Computed properties of NbZrSe2Te2 (C2/m)

NbZrSe2Te2 was built from HfZrSe2Te2 (C2/m; itself made from HfSe2 by substitution) by replacing Hf by Nb.

We optimised the atoms and lattice with plane-wave rVV10 in the DFT code, keeping the symmetry. For comparison we relaxed it with the hybrid HSE06+D3(BJ) and r2SCAN+D3(BJ).

Computing times, on virtual CPUs of a shared AMD EPYC server
Method | k-points | One run
rVV10 | 9×6×9 | 73 s on 1 CPU
r2SCAN+D3(BJ) | 9×6×9 | 54 s on 1 CPU
HSE06+D3(BJ) | 7×5×7 | 70 s on 4 CPUs
PBEsol+DMFT (w2dynamics) | 10×6×10 | not given
One run is the wall time to compute the 6-atom cell from scratch, at fixed geometry with those k-points, plus any analysis of its bands, orbitals and charges, which differs between methods. DMFT's k-points and times are for primitive cells, which can have fewer atoms, and one run covers its bands and all the iterations of its loop.

HSE06+D3(BJ): In tests on layered crystals, this functional made a layer's own lattice about 1% too small, and put the layers about 3% too close. HSE06+D3(BJ) tends to make a metal's bands too wide and its moments too large, so a GGA is often nearer to measurement. The density of states is a broadened average over interpolated bands, and can be 20% or more from the value at the Fermi level itself. The geometry comes from the rVV10 functional, which tends to make lattice constants too large, by up to about 3%.

Monoclinic, C2/m (No. 12), with a = 14.656 Å, b = 3.750 Å, c = 6.511 Å, β = 115.0°
Se 4i (0.1212, 0, 0.789)
Zr 2d (0, 1/2, 1/2)
Te 4i (0.6418, 0, 0.293)
Nb 2a (0, 0, 0)

Property | Method and value
Formation energy (eV/atom) | rVV10 gives −0.801, HSE06+D3(BJ) gives −0.974, r2SCAN+D3(BJ) gives −0.995
Volume per atom (Å³) | rVV10 gives 27.02, HSE06+D3(BJ) gives 23.71, r2SCAN+D3(BJ) gives 26.22
Bulk modulus (GPa) | r2SCAN+D3(BJ) gives 33
Density of states at E_F (states/eV per atom) | rVV10 gives 0.53, HSE06+D3(BJ) gives 0.41, r2SCAN+D3(BJ) gives 0.47
Shear modulus (GPa) | r2SCAN+D3(BJ) gives 25
Highest phonon at Γ (cm⁻¹) | r2SCAN+D3(BJ) gives 259

It has no band gap in rVV10. It has none in HSE06+D3(BJ) either. Dynamical mean-field theory (PBEsol+DMFT in w2dynamics; U = 3 eV and J = 0.48 eV on Nb d; a static U of 3 eV on Se p and 2 eV on Te p) describes the paramagnet at 600 K. Such results depend on U and J, and some true Mott insulators stay metals. The paramagnet is a Fermi liquid. It has a mass enhancement of 1.1 and no large unscreened d moment.

At 0 K, r2SCAN+D3(BJ) finds no imaginary vibration at the zone centre.